Relaxed structures: Ba2IrO4

In Ba2IrO4, one Ba atom in 10 was replaced by K or Ca. All runs used one cell of 35 atoms, in which the atoms and the lattice relaxed.

K substituting for Ba in Ba2IrO4 (I4/mmm), 1 in 10, relaxed in r2SCAN:
{"group": "I4", "cell": {"a": 8.918, "c": 13.395}, "sites": [["Ba", "2a", 0, 0, 0.9562], ["Ba", "8c", 0.0985, 0.7032, 0.4528], ["Ba", "8c", 0.1043, 0.6991, 0.7463], ["Ir", "2a", 0, 0, 0.6024], ["Ir", "8c", 0.0988, 0.7011, 0.1011], ["K", "2a", 0, 0, 0.245], ["O", "2a", 0, 0, 0.4514], ["O", "2a", 0, 0, 0.7557], ["O", "4b", 0, 0.5, 0.0974], ["O", "8c", 0.0929, 0.2044, 0.6014], ["O", "8c", 0.0999, 0.6952, 0.253], ["O", "8c", 0.0999, 0.7008, 0.9471], ["O", "8c", 0.1039, 0.2062, 0.097]]}

K substituting for Ba in Ba2IrO4 (I4/mmm), 1 in 10, relaxed in PBEsol:
{"group": "I4", "cell": {"a": 8.855, "c": 13.261}, "sites": [["Ba", "2a", 0, 0, 0.7555], ["Ba", "8c", 0.0987, 0.7032, 0.2526], ["Ba", "8c", 0.1051, 0.699, 0.5468], ["Ir", "2a", 0, 0, 0.4029], ["Ir", "8c", 0.0989, 0.7013, 0.9012], ["K", "2a", 0, 0, 0.0462], ["O", "2a", 0, 0, 0.2512], ["O", "2a", 0, 0, 0.557], ["O", "4b", 0, 0.5, 0.3972], ["O", "8c", 0.0855, 0.2081, 0.4023], ["O", "8c", 0.0997, 0.6959, 0.054], ["O", "8c", 0.1004, 0.7005, 0.7461], ["O", "8c", 0.1049, 0.2078, 0.8951]]}

K substituting for Ba in Ba2IrO4 (I4/mmm), 1 in 10, relaxed in HSE06:
{"group": "I4", "cell": {"a": 8.871, "c": 13.38}, "sites": [["Ba", "2a", 0, 0, 0.7562], ["Ba", "8c", 0.0978, 0.7033, 0.2533], ["Ba", "8c", 0.104, 0.6992, 0.5458], ["Ir", "2a", 0, 0, 0.4028], ["Ir", "8c", 0.0986, 0.701, 0.9009], ["K", "2a", 0, 0, 0.0454], ["O", "2a", 0, 0, 0.2528], ["O", "2a", 0, 0, 0.555], ["O", "4b", 0, 0.5, 0.3989], ["O", "8c", 0.0967, 0.2028, 0.4011], ["O", "8c", 0.0997, 0.7006, 0.7478], ["O", "8c", 0.1001, 0.6949, 0.0518], ["O", "8c", 0.104, 0.2058, 0.8967]]}

Ca substituting for Ba in Ba2IrO4 (I4/mmm), 1 in 10, relaxed in r2SCAN:
{"group": "I4", "cell": {"a": 8.929, "c": 13.259}, "sites": [["Ba", "2a", 0, 0, 0.7547], ["Ba", "8c", 0.0998, 0.7022, 0.2524], ["Ba", "8c", 0.1031, 0.699, 0.5452], ["Ca", "2a", 0, 0, 0.0315], ["Ir", "2a", 0, 0, 0.3972], ["Ir", "8c", 0.0996, 0.701, 0.9005], ["O", "2a", 0, 0, 0.2382], ["O", "2a", 0, 0, 0.5514], ["O", "4b", 0, 0.5, 0.399], ["O", "8c", 0.0935, 0.187, 0.9102], ["O", "8c", 0.0988, 0.7036, 0.0554], ["O", "8c", 0.0989, 0.7031, 0.7455], ["O", "8c", 0.099, 0.2002, 0.398]]}

Ca substituting for Ba in Ba2IrO4 (I4/mmm), 1 in 10, relaxed in PBEsol:
{"group": "I4", "cell": {"a": 8.867, "c": 13.107}, "sites": [["Ba", "2a", 0, 0, 0.7573], ["Ba", "8c", 0.1006, 0.7011, 0.2513], ["Ba", "8c", 0.1015, 0.7, 0.5451], ["Ca", "2a", 0, 0, 0.0377], ["Ir", "2a", 0, 0, 0.3954], ["Ir", "8c", 0.0997, 0.7012, 0.9007], ["O", "2a", 0, 0, 0.2348], ["O", "2a", 0, 0, 0.5505], ["O", "4b", 0, 0.5, 0.3898], ["O", "8c", 0.0929, 0.1865, 0.9184], ["O", "8c", 0.0985, 0.7084, 0.7445], ["O", "8c", 0.0997, 0.1997, 0.3946], ["O", "8c", 0.1001, 0.6958, 0.0565]]}

Ca substituting for Ba in Ba2IrO4 (I4/mmm), 1 in 10, relaxed in HSE06:
{"group": "I4", "cell": {"a": 8.88, "c": 13.253}, "sites": [["Ba", "2a", 0, 0, 0.7544], ["Ba", "8c", 0.0998, 0.7048, 0.2527], ["Ba", "8c", 0.105, 0.7004, 0.5457], ["Ca", "2a", 0, 0, 0.0288], ["Ir", "2a", 0, 0, 0.3988], ["Ir", "8c", 0.0979, 0.6992, 0.9005], ["O", "2a", 0, 0, 0.2387], ["O", "2a", 0, 0, 0.5538], ["O", "4b", 0, 0.5, 0.401], ["O", "8c", 0.0963, 0.2006, 0.4004], ["O", "8c", 0.0965, 0.1864, 0.9055], ["O", "8c", 0.0974, 0.7061, 0.0543], ["O", "8c", 0.1003, 0.7005, 0.7467]]}
